Li2VAlO4 (P2/m)

The starting structure is that of LiVO2 (R-3m), with 1/2 of the V replaced by Al in one ordered arrangement.

How was it computed?
We optimised the atoms and lattice with plane-wave PBE in VASP, keeping the symmetry. For comparison we relaxed it with the machine-learned potential SevenNet-0.

Computing times, on virtual CPUs of a shared server
Method | k-points | One run
PBE (VASP) | 8×13×8 | 2 min on 8 CPUs
SevenNet-0 | n/a | under 1 s on 1 CPU
One run is the wall time to compute the 8-atom cell from scratch, at fixed geometry with those k-points, plus any analysis of its bands, orbitals and charges, which differs between methods.

PBE often misses the gap of magnetic compounds like this one. Bulk Li2VAlO4 was computed with parallel spins. At its relaxed geometry under PBE, one antiparallel start ends about 110 meV per magnetic atom higher, and no other order was tried.

Where are the atoms?
The crystal is monoclinic (P2/m). Its primitive cell in extended XYZ format, in Å:
8
Lattice="5.0889 0 -0.0395 0 2.8426 0 -1.7344 0 4.8336" pbc="T T T"
Li 0 0 0
Li 2.544 1.421 -0.02
O -0.077 0 3.466
O 3.432 0 1.328
O 2.6 1.421 3.472
O 0.755 1.421 1.322
Al -0.867 1.421 2.417
V 1.677 0 2.397

Li has 6 O at 2.08 to 2.24 Å; Al has 6 O at 1.94 to 1.96 Å; V has 6 O at 2.01 to 2.05 Å.

What is known of its stability?
At 0 K, SevenNet-0 finds no imaginary vibration in a supercell of 64 atoms.

What does the calculation predict?
Formation energy (eV/atom): PBE gives −2.467
Spin moment per atom (μB): PBE gives 0.25
Volume per atom (Å³): PBE gives 8.72, SevenNet-0 gives 8.99
Bulk modulus (GPa): SevenNet-0 gives 99

It has no band gap in PBE.